Relaxed structures: Sn4SiGe3

In strained Sn4SiGe3, one Si atom in 4 was replaced by B or Mn. All runs used one cell of 32 atoms, in which the atoms and the lattice normal to the strained plane relaxed.

Sn4SiGe3 (P3m1), under +3% of biaxial strain in the (0001) plane (on the ordered crystal's own axes), relaxed in PBEsol (GPAW):
{"group": "P3m1", "cell": {"a": 4.414, "c": 13.948}, "sites": [["Ge", "1a", 0, 0, 0.0837], ["Ge", "1a", 0, 0, 0.9069], ["Ge", "1b", "1/3", "2/3", 0.8581], ["Si", "1a", 0, 0, 0.4039], ["Sn", "1a", 0, 0, 0.5892], ["Sn", "1b", "1/3", "2/3", 0.6671], ["Sn", "1c", "2/3", "1/3", 0.1433], ["Sn", "1c", "2/3", "1/3", 0.3478]]}

B substituting for Si in Sn4SiGe3 (P3m1), under +3% of biaxial strain in the (0001) plane (on the ordered crystal's own axes), 1 in 4, relaxed in PBEsol (GPAW):
{"group": "P3m1", "cell": {"a": 8.828, "c": 13.834}, "sites": [["B", "1a", 0, 0, 0.4037], ["Ge", "1a", 0, 0, 0.084], ["Ge", "1a", 0, 0, 0.907], ["Ge", "1b", "1/3", "2/3", 0.8579], ["Ge", "3d", 0.0007, 0.5004, 0.0867], ["Ge", "3d", 0.0007, 0.5004, 0.9078], ["Ge", "3d", 0.3318, 0.1659, 0.8574], ["Si", "3d", 0.0039, 0.502, 0.4008], ["Sn", "1a", 0, 0, 0.5688], ["Sn", "1b", "1/3", "2/3", 0.6657], ["Sn", "1c", "2/3", "1/3", 0.1454], ["Sn", "1c", "2/3", "1/3", 0.3516], ["Sn", "3d", 0.1515, 0.303, 0.3538], ["Sn", "3d", 0.1654, 0.3308, 0.147], ["Sn", "3d", 0.3246, 0.1623, 0.6646], ["Sn", "3d", 0.5013, 0.0027, 0.5871]]}

Mn substituting for Si in Sn4SiGe3 (P3m1), under +3% of biaxial strain in the (0001) plane (on the ordered crystal's own axes), 1 in 4, spin-polarized, relaxed in PBEsol (GPAW):
{"group": "P3m1", "cell": {"a": 8.828, "c": 13.726}, "sites": [["Ge", "1a", 0, 0, 0.0936], ["Ge", "1a", 0, 0, 0.9138], ["Ge", "1b", "1/3", "2/3", 0.858], ["Ge", "3d", 0.0016, 0.5008, 0.9061], ["Ge", "3d", 0.3272, 0.1636, 0.8579], ["Ge", "3d", 0.5005, 0.001, 0.0863], ["Mn", "1a", 0, 0, 0.3438], ["Si", "3d", 0.5002, 0.0004, 0.4092], ["Sn", "1a", 0, 0, 0.5401], ["Sn", "1b", "1/3", "2/3", 0.6649], ["Sn", "1c", "2/3", "1/3", 0.145], ["Sn", "1c", "2/3", "1/3", 0.3511], ["Sn", "3d", 0.168, 0.336, 0.1512], ["Sn", "3d", 0.1703, 0.3407, 0.3608], ["Sn", "3d", 0.3068, 0.1534, 0.6623], ["Sn", "3d", 0.5038, 0.0077, 0.5962]]}
